Relaxed structures: CoNi2Al3

In CoNi2Al3, every Co atom was replaced by Ti, Ru or Rh. Each began in the structure of CoNi2Al3, and the atoms and the lattice relaxed within its symmetry.

CoNi2Al3 (P-3m1), relaxed in vdW-DF3-opt1 (Quantum ESPRESSO):
{"group": "P-3m1", "cell": {"a": 4.044, "c": 4.955}, "sites": [["Al", "1b", 0, 0, 0.5], ["Al", "2d", "1/3", "2/3", 0.165], ["Co", "1a", 0, 0, 0], ["Ni", "2d", "1/3", "2/3", 0.6704]]}

CoNi2Al3 (P-3m1), relaxed in LDA (GPAW):
{"group": "P-3m1", "cell": {"a": 3.996, "c": 4.897}, "sites": [["Al", "1b", 0, 0, 0.5], ["Al", "2d", "1/3", "2/3", 0.1655], ["Co", "1a", 0, 0, 0], ["Ni", "2d", "1/3", "2/3", 0.6708]]}

CoNi2Al3 (P-3m1), relaxed in HSE03 (our DFT code):
{"group": "P-3m1", "cell": {"a": 4.031, "c": 4.938}, "sites": [["Al", "1b", 0, 0, 0.5], ["Al", "2d", "1/3", "2/3", 0.1658], ["Co", "1a", 0, 0, 0], ["Ni", "2d", "1/3", "2/3", 0.6754]]}

TiNi2Al3 (P-3m1), unstable to distortion according to a learned potential, relaxed in r2SCAN (our DFT code):
{"group": "P-3m1", "cell": {"a": 4.146, "c": 5.394}, "sites": [["Al", "1b", 0, 0, 0.5], ["Al", "2d", "1/3", "2/3", 0.2506], ["Ni", "2d", "1/3", "2/3", 0.748], ["Ti", "1a", 0, 0, 0]]}

TiNi2Al3 (P-3m1), unstable to distortion according to a learned potential, relaxed in PBEsol (our DFT code):
{"group": "P-3m1", "cell": {"a": 4.142, "c": 5.37}, "sites": [["Al", "1b", 0, 0, 0.5], ["Al", "2d", "1/3", "2/3", 0.2462], ["Ni", "2d", "1/3", "2/3", 0.7472], ["Ti", "1a", 0, 0, 0]]}

TiNi2Al3 (P-3m1), unstable to distortion according to a learned potential, relaxed in LDA (GPAW):
{"group": "P-3m1", "cell": {"a": 4.101, "c": 5.323}, "sites": [["Al", "1b", 0, 0, 0.5], ["Al", "2d", "1/3", "2/3", 0.2449], ["Ni", "2d", "1/3", "2/3", 0.7458], ["Ti", "1a", 0, 0, 0]]}

TiNi2Al3 (P-3m1), unstable to distortion according to a learned potential, relaxed in HSE06 (our DFT code):
{"group": "P-3m1", "cell": {"a": 4.145, "c": 5.402}, "sites": [["Al", "1b", 0, 0, 0.5], ["Al", "2d", "1/3", "2/3", 0.2481], ["Ni", "2d", "1/3", "2/3", 0.7515], ["Ti", "1a", 0, 0, 0]]}

TiNi2Al3 (P-3m1), unstable to distortion according to a learned potential, relaxed in HSE03 (our DFT code):
{"group": "P-3m1", "cell": {"a": 4.148, "c": 5.405}, "sites": [["Al", "1b", 0, 0, 0.5], ["Al", "2d", "1/3", "2/3", 0.2482], ["Ni", "2d", "1/3", "2/3", 0.7509], ["Ti", "1a", 0, 0, 0]]}

RuNi2Al3 (P-3m1), relaxed in HSE03 (our DFT code):
{"group": "P-3m1", "cell": {"a": 4.104, "c": 5.05}, "sites": [["Al", "1b", 0, 0, 0.5], ["Al", "2d", "1/3", "2/3", 0.1734], ["Ni", "2d", "1/3", "2/3", 0.6753], ["Ru", "1a", 0, 0, 0]]}

RhNi2Al3 (P-3m1), relaxed in r2SCAN (our DFT code):
{"group": "P-3m1", "cell": {"a": 4.112, "c": 5.056}, "sites": [["Al", "1b", 0, 0, 0.5], ["Al", "2d", "1/3", "2/3", 0.1766], ["Ni", "2d", "1/3", "2/3", 0.67], ["Rh", "1a", 0, 0, 0]]}

RhNi2Al3 (P-3m1), relaxed in PBEsol (our DFT code):
{"group": "P-3m1", "cell": {"a": 4.108, "c": 5.051}, "sites": [["Al", "1b", 0, 0, 0.5], ["Al", "2d", "1/3", "2/3", 0.177], ["Ni", "2d", "1/3", "2/3", 0.6712], ["Rh", "1a", 0, 0, 0]]}

RhNi2Al3 (P-3m1), relaxed in vdW-DF3-opt1 (Quantum ESPRESSO):
{"group": "P-3m1", "cell": {"a": 4.124, "c": 5.073}, "sites": [["Al", "1b", 0, 0, 0.5], ["Al", "2d", "1/3", "2/3", 0.1775], ["Ni", "2d", "1/3", "2/3", 0.6708], ["Rh", "1a", 0, 0, 0]]}

RhNi2Al3 (P-3m1), relaxed in LDA (GPAW):
{"group": "P-3m1", "cell": {"a": 4.075, "c": 5.016}, "sites": [["Al", "1b", 0, 0, 0.5], ["Al", "2d", "1/3", "2/3", 0.1784], ["Ni", "2d", "1/3", "2/3", 0.6711], ["Rh", "1a", 0, 0, 0]]}

RhNi2Al3 (P-3m1), relaxed in r2SCAN+rVV10 (our DFT code):
{"group": "P-3m1", "cell": {"a": 4.103, "c": 5.045}, "sites": [["Al", "1b", 0, 0, 0.5], ["Al", "2d", "1/3", "2/3", 0.1768], ["Ni", "2d", "1/3", "2/3", 0.6702], ["Rh", "1a", 0, 0, 0]]}

RhNi2Al3 (P-3m1), relaxed in HSE06 (our DFT code):
{"group": "P-3m1", "cell": {"a": 4.108, "c": 5.057}, "sites": [["Al", "1b", 0, 0, 0.5], ["Al", "2d", "1/3", "2/3", 0.1769], ["Ni", "2d", "1/3", "2/3", 0.6725], ["Rh", "1a", 0, 0, 0]]}

RhNi2Al3 (P-3m1), relaxed in HSE03 (our DFT code):
{"group": "P-3m1", "cell": {"a": 4.111, "c": 5.061}, "sites": [["Al", "1b", 0, 0, 0.5], ["Al", "2d", "1/3", "2/3", 0.1768], ["Ni", "2d", "1/3", "2/3", 0.6719], ["Rh", "1a", 0, 0, 0]]}

TiNi2Al3 (P-3m1), held on the lattice of CoNi2Al3, relaxed in r2SCAN (our DFT code):
{"group": "P-3m1", "cell": {"a": 4.033, "c": 4.942}, "sites": [["Al", "1b", 0, 0, 0.5], ["Al", "2d", "1/3", "2/3", 0.2506], ["Ni", "2d", "1/3", "2/3", 0.7447], ["Ti", "1a", 0, 0, 0]]}

TiNi2Al3 (P-3m1), held on the lattice of CoNi2Al3, relaxed in PBEsol (our DFT code):
{"group": "P-3m1", "cell": {"a": 4.032, "c": 4.94}, "sites": [["Al", "1b", 0, 0, 0.5], ["Al", "2d", "1/3", "2/3", 0.2446], ["Ni", "2d", "1/3", "2/3", 0.7408], ["Ti", "1a", 0, 0, 0]]}

TiNi2Al3 (P-3m1), held on the lattice of CoNi2Al3, relaxed in LDA (GPAW):
{"group": "P-3m1", "cell": {"a": 3.996, "c": 4.897}, "sites": [["Al", "1b", 0, 0, 0.5], ["Al", "2d", "1/3", "2/3", 0.2424], ["Ni", "2d", "1/3", "2/3", 0.7383], ["Ti", "1a", 0, 0, 0]]}

TiNi2Al3 (P-3m1), held on the lattice of CoNi2Al3, relaxed in HSE06 (our DFT code):
{"group": "P-3m1", "cell": {"a": 4.028, "c": 4.935}, "sites": [["Al", "1b", 0, 0, 0.5], ["Al", "2d", "1/3", "2/3", 0.2507], ["Ni", "2d", "1/3", "2/3", 0.7461], ["Ti", "1a", 0, 0, 0]]}

TiNi2Al3 (P-3m1), held on the lattice of CoNi2Al3, relaxed in HSE03 (our DFT code):
{"group": "P-3m1", "cell": {"a": 4.031, "c": 4.938}, "sites": [["Al", "1b", 0, 0, 0.5], ["Al", "2d", "1/3", "2/3", 0.2503], ["Ni", "2d", "1/3", "2/3", 0.7455], ["Ti", "1a", 0, 0, 0]]}
